Hexagonal Y8Fe from first principles

This crystal was derived from Y8Ni (P-62m) by replacing Ni by Fe.

Method
Structure relaxed by PBEsol in the program VASP. Also run on that structure: the hybrid HSE06 (VASP) and r2SCAN (Quantum ESPRESSO). Relaxed separately: the machine-learned potential SevenNet-l3i5.

Computing times, on virtual CPUs of a shared Intel Xeon server
Method | k-points | One run
PBEsol (VASP) | 4×4×9 | not given
r2SCAN (Quantum ESPRESSO) | 4×4×9 | 20 min on 16 CPUs
HSE06 (VASP) | 4×4×8 | not given
SevenNet-l3i5 | n/a | under 1 s on 1 CPU
PBEsol+DMFT (w2dynamics) | 10×4×4 | not given
One run is the wall time to compute the 9-atom cell from scratch, at fixed geometry with those k-points, plus any analysis of its bands, orbitals and charges, which differs between methods. HSE06 (VASP) takes its exact exchange from every second k-point along each axis. DMFT's k-points and times are for primitive cells, which can have fewer atoms, and one run covers its bands and all the iterations of its loop.

HSE06 tends to make a metal's bands too wide and its moments too large, so a GGA is often nearer to measurement. The density of states is a broadened average over interpolated bands, and can be 20% or more from the value at the Fermi level itself. The spins were started parallel, and another order may lie lower.

Structure
data_Y8Fe
_symmetry_space_group_name_H-M 'P-62m'
_symmetry_Int_Tables_number 189
_cell_length_a 8.926
_cell_length_b 8.926
_cell_length_c 3.644
_cell_angle_alpha 90
_cell_angle_beta 90
_cell_angle_gamma 120
loop_
_atom_site_label
_atom_site_fract_x
_atom_site_fract_y
_atom_site_fract_z
Fe1 0 0 0.5
Y1 0.3333 0.6667 0
Y2 0 0.2349 0
Y3 0 0.6171 0.5

Stability
At 0 K, SevenNet-l3i5 finds no imaginary vibration in a supercell of 36 atoms. In PBEsol it is unstable against its elements.

Properties
Property | Method and value
Formation energy (eV/atom) | PBEsol gives 0.047, SevenNet-l3i5 gives 0.037
Spin moment per atom (μB) | PBEsol gives 0.13, HSE06 gives 0.22, r2SCAN gives 0.16
Volume per atom (Å³) | PBEsol gives 27.93, SevenNet-l3i5 gives 29.72
Bulk modulus (GPa) | SevenNet-l3i5 gives 45
Density of states at E_F (states/eV per atom) | PBEsol gives 1.37, HSE06 gives 0.56, r2SCAN gives 1.10

It has no band gap in PBEsol, and the states at the Fermi level are mainly Y d and Y p. It has none in HSE06 either. Dynamical mean-field theory (PBEsol+DMFT in w2dynamics; U = 6.6 eV and J = 0.82 eV on Fe d) describes the paramagnet at 600 K. Such results depend on U and J. The paramagnet is a Fermi liquid. It has a mass enhancement of 1.3 and unscreened d moments of up to 0.8 μB.